Relaxed structures: LuRu3B2

Biaxial strain was applied to LuRu3B2 in the (0001) plane. Positive strain is tensile. The atoms and the rest of the lattice relaxed, so that the only stress is the imposed one.

LuRu3B2 (P6/mmm), relaxed in r2SCAN (VASP):
{"group": "P6/mmm", "cell": {"a": 5.445, "c": 3.011}, "sites": [["B", "2c", "1/3", "2/3", 0], ["Lu", "1a", 0, 0, 0], ["Ru", "3g", 0, 0.5, 0.5]]}

LuRu3B2 (P6/mmm), -3% biaxial strain in the (0001) plane, relaxed in r2SCAN (VASP):
{"group": "P6/mmm", "cell": {"a": 5.282, "c": 3.075}, "sites": [["B", "2c", "1/3", "2/3", 0], ["Lu", "1a", 0, 0, 0], ["Ru", "3g", 0, 0.5, 0.5]]}

LuRu3B2 (P6/mmm), -3% biaxial strain in the (0001) plane, relaxed in PBEsol (GPAW):
{"group": "P6/mmm", "cell": {"a": 5.254, "c": 3.059}, "sites": [["B", "2c", "1/3", "2/3", 0], ["Lu", "1a", 0, 0, 0], ["Ru", "3g", 0, 0.5, 0.5]]}

LuRu3B2 (P6/mmm), -1.5% biaxial strain in the (0001) plane, relaxed in r2SCAN (VASP):
{"group": "P6/mmm", "cell": {"a": 5.364, "c": 3.041}, "sites": [["B", "2c", "1/3", "2/3", 0], ["Lu", "1a", 0, 0, 0], ["Ru", "3g", 0, 0.5, 0.5]]}

LuRu3B2 (P6/mmm), -1.5% biaxial strain in the (0001) plane, relaxed in PBEsol (GPAW):
{"group": "P6/mmm", "cell": {"a": 5.335, "c": 3.024}, "sites": [["B", "2c", "1/3", "2/3", 0], ["Lu", "1a", 0, 0, 0], ["Ru", "3g", 0, 0.5, 0.5]]}

LuRu3B2 (P6/mmm), +1.5% biaxial strain in the (0001) plane, relaxed in r2SCAN (VASP):
{"group": "P6/mmm", "cell": {"a": 5.527, "c": 2.982}, "sites": [["B", "2c", "1/3", "2/3", 0], ["Lu", "1a", 0, 0, 0], ["Ru", "3g", 0, 0.5, 0.5]]}

LuRu3B2 (P6/mmm), +1.5% biaxial strain in the (0001) plane, relaxed in PBEsol (GPAW):
{"group": "P6/mmm", "cell": {"a": 5.497, "c": 2.962}, "sites": [["B", "2c", "1/3", "2/3", 0], ["Lu", "1a", 0, 0, 0], ["Ru", "3g", 0, 0.5, 0.5]]}

LuRu3B2 (P6/mmm), +3% biaxial strain in the (0001) plane, relaxed in r2SCAN (VASP):
{"group": "P6/mmm", "cell": {"a": 5.609, "c": 2.955}, "sites": [["B", "2c", "1/3", "2/3", 0], ["Lu", "1a", 0, 0, 0], ["Ru", "3g", 0, 0.5, 0.5]]}

LuRu3B2 (P6/mmm), +3% biaxial strain in the (0001) plane, relaxed in PBEsol (GPAW):
{"group": "P6/mmm", "cell": {"a": 5.579, "c": 2.934}, "sites": [["B", "2c", "1/3", "2/3", 0], ["Lu", "1a", 0, 0, 0], ["Ru", "3g", 0, 0.5, 0.5]]}

LuRu3B2 (P6/mmm), +3% biaxial strain in the (0001) plane, other dimensions held, relaxed in r2SCAN (VASP):
{"group": "P6/mmm", "cell": {"a": 5.609, "c": 3.011}, "sites": [["B", "2c", "1/3", "2/3", 0], ["Lu", "1a", 0, 0, 0], ["Ru", "3g", 0, 0.5, 0.5]]}

LuRu3B2 (P6/mmm), +3% biaxial strain in the (0001) plane, other dimensions held, relaxed in PBEsol (GPAW):
{"group": "P6/mmm", "cell": {"a": 5.579, "c": 2.992}, "sites": [["B", "2c", "1/3", "2/3", 0], ["Lu", "1a", 0, 0, 0], ["Ru", "3g", 0, 0.5, 0.5]]}
